Relaxed structures: RuCoNiSi6

Biaxial strain was applied to RuCoNiSi6 in the (10-10) plane. Positive strain is tensile. The atoms and the rest of the lattice relaxed, so that the only stress is the imposed one.

RuCoNiSi6 (P3m1), unstable to distortion according to a learned potential, relaxed in PBEsol (VASP):
{"group": "P3m1", "cell": {"a": 3.804, "c": 9.599}, "sites": [["Co", "1b", "1/3", "2/3", 0.3422], ["Ni", "1c", "2/3", "1/3", 0.6587], ["Ru", "1a", 0, 0, 0.9979], ["Si", "1a", 0, 0, 0.2588], ["Si", "1a", 0, 0, 0.7432], ["Si", "1b", "1/3", "2/3", 0.1064], ["Si", "1b", "1/3", "2/3", 0.5774], ["Si", "1c", "2/3", "1/3", 0.414], ["Si", "1c", "2/3", "1/3", 0.9015]]}

RuCoNiSi6 (P3m1), +0.5% biaxial strain in the (10-10) plane, relaxed in PBEsol (VASP):
{"group": "Cm", "cell": {"a": 6.548, "b": 3.823, "c": 9.647, "beta": 90.23}, "sites": [["Co", "2a", 0.1667, 0.5, 0.3422], ["Ni", "2a", 0.3335, 0, 0.6587], ["Ru", "2a", 0.4999, 0.5, 0.9979], ["Si", "2a", 0.0006, 0, 0.2584], ["Si", "2a", 0.1651, 0.5, 0.1071], ["Si", "2a", 0.1676, 0.5, 0.5767], ["Si", "2a", 0.3326, 0, 0.4146], ["Si", "2a", 0.3347, 0, 0.9007], ["Si", "2a", 0.4995, 0.5, 0.7437]]}

RuCoNiSi6 (P3m1), +1% biaxial strain in the (10-10) plane, relaxed in PBEsol (VASP):
{"group": "Cm", "cell": {"a": 6.509, "b": 3.842, "c": 9.695, "beta": 90.45}, "sites": [["Co", "2a", 0.3334, 0, 0.6579], ["Ni", "2a", 0.1662, 0.5, 0.3412], ["Ru", "2a", 0.0002, 0, 0.0021], ["Si", "2a", 0.001, 0, 0.2558], ["Si", "2a", 0.1639, 0.5, 0.1], ["Si", "2a", 0.1683, 0.5, 0.5847], ["Si", "2a", 0.3315, 0, 0.424], ["Si", "2a", 0.3365, 0, 0.8922], ["Si", "2a", 0.499, 0.5, 0.742]]}

RuCoNiSi6 (P3m1), +1.5% biaxial strain in the (10-10) plane, relaxed in PBEsol (VASP):
{"group": "Cm", "cell": {"a": 6.471, "b": 3.861, "c": 9.743, "beta": 90.66}, "sites": [["Co", "2a", 0.3335, 0, 0.6581], ["Ni", "2a", 0.166, 0.5, 0.341], ["Ru", "2a", 0.0003, 0, 0.0021], ["Si", "2a", 0.0014, 0, 0.2553], ["Si", "2a", 0.1627, 0.5, 0.1007], ["Si", "2a", 0.1691, 0.5, 0.5841], ["Si", "2a", 0.3307, 0, 0.4247], ["Si", "2a", 0.3379, 0, 0.8915], ["Si", "2a", 0.4986, 0.5, 0.7424]]}

RuCoNiSi6 (P3m1), +1.5% biaxial strain in the (10-10) plane, other dimensions held, relaxed in PBEsol (VASP):
{"group": "Cm", "cell": {"a": 6.589, "b": 3.861, "c": 9.743, "beta": 90.0}, "sites": [["Co", "2a", 0.3335, 0, 0.658], ["Ni", "2a", 0.1664, 0.5, 0.3411], ["Ru", "2a", 0.0001, 0, 0.0022], ["Si", "2a", 0.0009, 0, 0.2559], ["Si", "2a", 0.1642, 0.5, 0.099], ["Si", "2a", 0.1683, 0.5, 0.5854], ["Si", "2a", 0.3319, 0, 0.4237], ["Si", "2a", 0.3357, 0, 0.8927], ["Si", "2a", 0.4991, 0.5, 0.742]]}
